Relaxed structures: Y2TaNbO8

Hydrostatic pressure was applied to Y2TaNbO8. The atoms and the lattice relaxed at each pressure.

Y2TaNbO8 (P2), relaxed in LDA (SIESTA):
{"group": "P2", "cell": {"a": 5.066, "b": 5.342, "c": 5.239, "beta": 96.35}, "sites": [["Nb", "1c", 0.5, 0.298, 0], ["O", "2e", 0.2495, 0.0753, 0.8467], ["O", "2e", 0.2531, 0.9259, 0.3454], ["O", "2e", 0.2631, 0.5578, 0.7344], ["O", "2e", 0.2653, 0.4438, 0.2363], ["Ta", "1d", 0.5, 0.698, 0.5], ["Y", "1a", 0, 0.7608, 0], ["Y", "1b", 0, 0.2375, 0.5]]}

Y2TaNbO8 (P2), at 4 GPa, relaxed in r2SCAN (VASP):
{"group": "P2", "cell": {"a": 5.086, "b": 5.38, "c": 5.278, "beta": 95.98}, "sites": [["Nb", "1c", 0.5, 0.2954, 0], ["O", "2e", 0.252, 0.0771, 0.8453], ["O", "2e", 0.254, 0.925, 0.3435], ["O", "2e", 0.2618, 0.5595, 0.733], ["O", "2e", 0.2669, 0.4415, 0.2346], ["Ta", "1d", 0.5, 0.6996, 0.5], ["Y", "1a", 0, 0.7606, 0], ["Y", "1b", 0, 0.238, 0.5]]}

Y2TaNbO8 (P2), at 4 GPa, relaxed in PBEsol (Quantum ESPRESSO):
{"group": "P2", "cell": {"a": 5.067, "b": 5.34, "c": 5.247, "beta": 96.3}, "sites": [["Nb", "1c", 0.5, 0.2964, 0], ["O", "2e", 0.2513, 0.0748, 0.8455], ["O", "2e", 0.2527, 0.9274, 0.3437], ["O", "2e", 0.2609, 0.5577, 0.7332], ["O", "2e", 0.2659, 0.4433, 0.2346], ["Ta", "1d", 0.5, 0.6985, 0.5], ["Y", "1a", 0, 0.7605, 0], ["Y", "1b", 0, 0.2381, 0.5]]}

Y2TaNbO8 (P2), at 4 GPa, relaxed in LDA (SIESTA):
{"group": "P2", "cell": {"a": 5.037, "b": 5.285, "c": 5.204, "beta": 96.11}, "sites": [["Nb", "1c", 0.5, 0.2945, 0], ["O", "2e", 0.2507, 0.0706, 0.8426], ["O", "2e", 0.2547, 0.9307, 0.3414], ["O", "2e", 0.2616, 0.5562, 0.7319], ["O", "2e", 0.2642, 0.4455, 0.2338], ["Ta", "1d", 0.5, 0.7011, 0.5], ["Y", "1a", 0, 0.7597, 0], ["Y", "1b", 0, 0.2387, 0.5]]}

Y2TaNbO8 (P2), at 8 GPa, relaxed in r2SCAN (VASP):
{"group": "P2", "cell": {"a": 5.059, "b": 5.323, "c": 5.244, "beta": 95.77}, "sites": [["Nb", "1c", 0.5, 0.2921, 0], ["O", "2e", 0.2529, 0.0726, 0.8419], ["O", "2e", 0.2552, 0.9296, 0.3401], ["O", "2e", 0.2605, 0.5577, 0.7305], ["O", "2e", 0.2658, 0.4434, 0.232], ["Ta", "1d", 0.5, 0.7026, 0.5], ["Y", "1a", 0, 0.7595, 0], ["Y", "1b", 0, 0.2392, 0.5]]}

Y2TaNbO8 (P2), at 8 GPa, relaxed in PBEsol (Quantum ESPRESSO):
{"group": "P2", "cell": {"a": 5.039, "b": 5.286, "c": 5.211, "beta": 96.03}, "sites": [["Nb", "1c", 0.5, 0.293, 0], ["O", "2e", 0.2524, 0.0703, 0.8415], ["O", "2e", 0.2542, 0.9319, 0.3398], ["O", "2e", 0.2597, 0.5562, 0.7312], ["O", "2e", 0.265, 0.4449, 0.2325], ["Ta", "1d", 0.5, 0.7016, 0.5], ["Y", "1a", 0, 0.7596, 0], ["Y", "1b", 0, 0.2391, 0.5]]}

Y2TaNbO8 (P2), at 8 GPa, relaxed in LDA (SIESTA):
{"group": "P2", "cell": {"a": 5.01, "b": 5.235, "c": 5.17, "beta": 95.81}, "sites": [["Nb", "1c", 0.5, 0.2908, 0], ["O", "2e", 0.2519, 0.0662, 0.8382], ["O", "2e", 0.2565, 0.9353, 0.3369], ["O", "2e", 0.2605, 0.5547, 0.7299], ["O", "2e", 0.2634, 0.447, 0.2317], ["Ta", "1d", 0.5, 0.7044, 0.5], ["Y", "1a", 0, 0.7588, 0], ["Y", "1b", 0, 0.2396, 0.5]]}

Y2TaNbO8 (P2), at 12 GPa, relaxed in r2SCAN (VASP):
{"group": "P2", "cell": {"a": 5.034, "b": 5.273, "c": 5.211, "beta": 95.5}, "sites": [["Nb", "1c", 0.5, 0.2888, 0], ["O", "2e", 0.2538, 0.0685, 0.8381], ["O", "2e", 0.2565, 0.9338, 0.3364], ["O", "2e", 0.2594, 0.5561, 0.7285], ["O", "2e", 0.2651, 0.4449, 0.2299], ["Ta", "1d", 0.5, 0.7056, 0.5], ["Y", "1a", 0, 0.7586, 0], ["Y", "1b", 0, 0.2402, 0.5]]}

Y2TaNbO8 (P2), at 12 GPa, relaxed in PBEsol (Quantum ESPRESSO):
{"group": "P2", "cell": {"a": 5.013, "b": 5.235, "c": 5.177, "beta": 95.69}, "sites": [["Nb", "1c", 0.5, 0.2891, 0], ["O", "2e", 0.2536, 0.0659, 0.837], ["O", "2e", 0.2558, 0.9365, 0.3352], ["O", "2e", 0.2586, 0.5545, 0.7289], ["O", "2e", 0.2642, 0.4465, 0.2302], ["Ta", "1d", 0.5, 0.7052, 0.5], ["Y", "1a", 0, 0.7586, 0], ["Y", "1b", 0, 0.2402, 0.5]]}

Y2TaNbO8 (P2), at 12 GPa, relaxed in LDA (SIESTA):
{"group": "P2", "cell": {"a": 4.986, "b": 5.186, "c": 5.136, "beta": 95.41}, "sites": [["Nb", "1c", 0.5, 0.2865, 0], ["O", "2e", 0.2532, 0.0619, 0.8331], ["O", "2e", 0.2583, 0.9398, 0.3318], ["O", "2e", 0.2595, 0.5532, 0.7278], ["O", "2e", 0.2629, 0.4485, 0.2295], ["Ta", "1d", 0.5, 0.7083, 0.5], ["Y", "1a", 0, 0.7578, 0], ["Y", "1b", 0, 0.2407, 0.5]]}
